Relaxed structures: CuNi2O4

In CuNi2O4, every Cu atom was replaced by Fe, Co, Zn or Ge. Each began in the structure of CuNi2O4, and the atoms and the lattice relaxed within its symmetry.

GeNi2O4 (Fd-3m), spin-polarized, relaxed in PBEsol (GPAW) (doubtful):
{"group": "Fd-3m", "origin": 2, "cell": {"a": 8.219}, "sites": [["Ge", "8b", 0.125, 0.125, 0.625], ["Ni", "16c", 0, 0, 0], ["O", "32e", 0.0021, 0.0021, 0.2479]]}
